Orthorhombic AgCu2AsSe4 from first principles

This crystal was derived from AgCu2PS4 (Pmn21) by replacing P by As, then replacing S by Se.

How was it computed?
Our DFT code relaxed the cell in PBEsol, with our DFT code's soft PAW datasets, plane waves to 420 eV, Gaussian smearing of 0.1 eV. That geometry also served for the hybrid HSE06 (VASP). A copy was also relaxed with the machine-learned potential MACE-MPA-0.

Computing times, on virtual CPUs of a shared AMD EPYC server
Method | k-points | One run
PBEsol (our DFT code) | 5×5×6 | 2.6 min on 2 CPUs
r2SCAN (our DFT code) | 5×5×6 | 2.6 min on 2 CPUs
HSE06 (VASP) | 3×3×3 | not given
MACE-MPA-0 | n/a | under 1 s on 1 CPU
One run is the wall time to compute the 16-atom cell from scratch, at fixed geometry with those k-points, plus any analysis of its bands, orbitals and charges, which differs between methods.

What does the calculation predict?
Band gap (eV): PBEsol gives 0.00, HSE06 gives 0.40
Formation energy (eV/atom): PBEsol gives −0.089, MACE-MPA-0 gives −0.136
Volume per atom (Å³): PBEsol gives 22.15, MACE-MPA-0 gives 23.65
Bulk modulus (GPa): MACE-MPA-0 gives 49
Shear modulus (GPa): MACE-MPA-0 gives 14
Debye temperature from elasticity (K): MACE-MPA-0 gives 187

It has no band gap in PBEsol.

What is known of its stability?
At 0 K, PBEsol finds no imaginary vibration at the zone centre.

Where are the atoms?
data_AgCu2AsSe4
_symmetry_space_group_name_H-M 'Pmn21'
_symmetry_Int_Tables_number 31
_cell_length_a 8.043
_cell_length_b 6.752
_cell_length_c 6.528
_cell_angle_alpha 90
_cell_angle_beta 90
_cell_angle_gamma 90
loop_
_atom_site_label
_atom_site_fract_x
_atom_site_fract_y
_atom_site_fract_z
As1 0 0.1721 0.496
Se1 0 0.8276 0.3912
Se2 0 0.2161 0.8665
Se3 0.2408 0.3443 0.3669
Cu1 0.2536 0.3282 0.0045
Ag1 0 0.855 0.9952

Cu has 4 Se at 2.35 to 2.39 Å; Ag has 4 Se at 2.58 to 2.62 Å; As has 4 Se at 2.41 to 2.44 Å.